Relaxed structures: In2AlAsSb2

In In2AlAsSb2, one Al atom in 4 was replaced by Zn, Cd or Sn. All runs used one cell of 24 atoms, in which the atoms and the lattice relaxed.

In2AlAsSb2 (P3m1), relaxed in r2SCAN (VASP):
{"group": "P3m1", "cell": {"a": 4.429, "c": 10.93}, "sites": [["Al", "1a", 0, 0, 0.9878], ["As", "1b", "1/3", "2/3", 0.9283], ["In", "1b", "1/3", "2/3", 0.6852], ["In", "1c", "2/3", "1/3", 0.3298], ["Sb", "1a", 0, 0, 0.2318], ["Sb", "1c", "2/3", "1/3", 0.5871]]}

Zn substituting for Al in In2AlAsSb2 (P3m1), 1 in 4, relaxed in r2SCAN (VASP):
{"group": "P3m1", "cell": {"a": 8.783, "c": 11.017}, "sites": [["Al", "3d", 0.0062, 0.5031, 0.0157], ["As", "1c", "2/3", "1/3", 0.07], ["As", "3d", 0.1673, 0.3347, 0.0702], ["In", "1b", "1/3", "2/3", 0.6737], ["In", "1c", "2/3", "1/3", 0.3096], ["In", "3d", 0.1686, 0.3372, 0.3085], ["In", "3d", 0.3285, 0.1642, 0.6671], ["Sb", "1a", 0, 0, 0.7752], ["Sb", "1b", "1/3", "2/3", 0.4195], ["Sb", "3d", 0.3324, 0.1662, 0.4126], ["Sb", "3d", 0.5017, 0.0033, 0.771], ["Zn", "1a", 0, 0, 0.017]]}

Zn substituting for Al in In2AlAsSb2 (P3m1), 1 in 4, relaxed in PBE (VASP):
{"group": "P3m1", "cell": {"a": 8.885, "c": 11.129}, "sites": [["Al", "3d", 0.0064, 0.5032, 0.0158], ["As", "1c", "2/3", "1/3", 0.0694], ["As", "3d", 0.1673, 0.3345, 0.0697], ["In", "1b", "1/3", "2/3", 0.6745], ["In", "1c", "2/3", "1/3", 0.3094], ["In", "3d", 0.1687, 0.3375, 0.3086], ["In", "3d", 0.3286, 0.1643, 0.6673], ["Sb", "1a", 0, 0, 0.7749], ["Sb", "1b", "1/3", "2/3", 0.4198], ["Sb", "3d", 0.3324, 0.1662, 0.4124], ["Sb", "3d", 0.5018, 0.0035, 0.7713], ["Zn", "1a", 0, 0, 0.0167]]}

Cd substituting for Al in In2AlAsSb2 (P3m1), 1 in 4, relaxed in r2SCAN (VASP):
{"group": "P3m1", "cell": {"a": 8.843, "c": 11.045}, "sites": [["Al", "3d", 0.0074, 0.5037, 0.0158], ["As", "1c", "2/3", "1/3", 0.0683], ["As", "3d", 0.1738, 0.3476, 0.0738], ["Cd", "1a", 0, 0, 0.0191], ["In", "1b", "1/3", "2/3", 0.6778], ["In", "1c", "2/3", "1/3", 0.3067], ["In", "3d", 0.1701, 0.3402, 0.3115], ["In", "3d", 0.3319, 0.166, 0.6646], ["Sb", "1a", 0, 0, 0.7633], ["Sb", "1b", "1/3", "2/3", 0.4245], ["Sb", "3d", 0.3343, 0.1671, 0.41], ["Sb", "3d", 0.5021, 0.0041, 0.771]]}

Cd substituting for Al in In2AlAsSb2 (P3m1), 1 in 4, relaxed in PBE (VASP):
{"group": "P3m1", "cell": {"a": 8.945, "c": 11.156}, "sites": [["Al", "3d", 0.0078, 0.5039, 0.016], ["As", "1c", "2/3", "1/3", 0.0675], ["As", "3d", 0.1734, 0.3468, 0.0734], ["Cd", "1a", 0, 0, 0.0185], ["In", "1b", "1/3", "2/3", 0.6786], ["In", "1c", "2/3", "1/3", 0.3062], ["In", "3d", 0.1702, 0.3404, 0.3117], ["In", "3d", 0.332, 0.166, 0.6648], ["Sb", "1a", 0, 0, 0.7631], ["Sb", "1b", "1/3", "2/3", 0.4247], ["Sb", "3d", 0.3345, 0.1673, 0.4099], ["Sb", "3d", 0.5021, 0.0043, 0.7713]]}

Sn substituting for Al in In2AlAsSb2 (P3m1), 1 in 4, relaxed in r2SCAN (VASP):
{"group": "P3m1", "cell": {"a": 8.974, "c": 10.897}, "sites": [["Al", "3d", 0.0021, 0.501, 0.0117], ["As", "1c", "2/3", "1/3", 0.0694], ["As", "3d", 0.179, 0.3579, 0.0738], ["In", "1b", "1/3", "2/3", 0.6761], ["In", "1c", "2/3", "1/3", 0.3129], ["In", "3d", 0.169, 0.3379, 0.3175], ["In", "3d", 0.3356, 0.1678, 0.6681], ["Sb", "1a", 0, 0, 0.7596], ["Sb", "1b", "1/3", "2/3", 0.4187], ["Sb", "3d", 0.3336, 0.1668, 0.4087], ["Sb", "3d", 0.5007, 0.0014, 0.7668], ["Sn", "1a", 0, 0, 0.0232]]}

Sn substituting for Al in In2AlAsSb2 (P3m1), 1 in 4, relaxed in PBE (VASP):
{"group": "P3m1", "cell": {"a": 9.07, "c": 11.027}, "sites": [["Al", "3d", 0.0016, 0.5008, 0.0118], ["As", "1c", "2/3", "1/3", 0.0687], ["As", "3d", 0.1783, 0.3565, 0.0741], ["In", "1b", "1/3", "2/3", 0.6756], ["In", "1c", "2/3", "1/3", 0.3121], ["In", "3d", 0.1686, 0.3371, 0.3182], ["In", "3d", 0.3366, 0.1683, 0.6685], ["Sb", "1a", 0, 0, 0.7576], ["Sb", "1b", "1/3", "2/3", 0.4181], ["Sb", "3d", 0.3344, 0.1672, 0.4092], ["Sb", "3d", 0.5004, 0.0009, 0.7674], ["Sn", "1a", 0, 0, 0.0204]]}
